Relaxed structures: Ni

The amount of In in Ni was varied, by putting it in place of one Ni atom in cells of 27, 16 and 8 atoms. In each cell the atoms and the lattice relaxed.

In substituting for Ni in Ni (Fm-3m), 3.7% In, spin-polarized, relaxed in LDA (Quantum ESPRESSO):
{"group": "Fm-3m", "cell": {"a": 10.374}, "sites": [["In", "4a", 0, 0, 0], ["Ni", "24e", 0, 0, 0.3332], ["Ni", "32f", 0.1668, 0.1668, 0.3332], ["Ni", "48h", 0, 0.1704, 0.1704]]}

In substituting for Ni in Ni (Fm-3m), 6.25% In, spin-polarized, relaxed in LDA (Quantum ESPRESSO):
{"group": "Im-3m", "cell": {"a": 6.96}, "sites": [["In", "2a", 0, 0, 0], ["Ni", "6b", 0, 0, 0.5], ["Ni", "24h", 0, 0.2565, 0.2565]]}

In substituting for Ni in Ni (Fm-3m), 12.5% In, spin-polarized, relaxed in LDA (Quantum ESPRESSO):
{"group": "Fm-3m", "cell": {"a": 7.068}, "sites": [["In", "4a", 0, 0, 0], ["Ni", "4b", 0, 0, 0.5], ["Ni", "24d", 0, 0.25, 0.25]]}
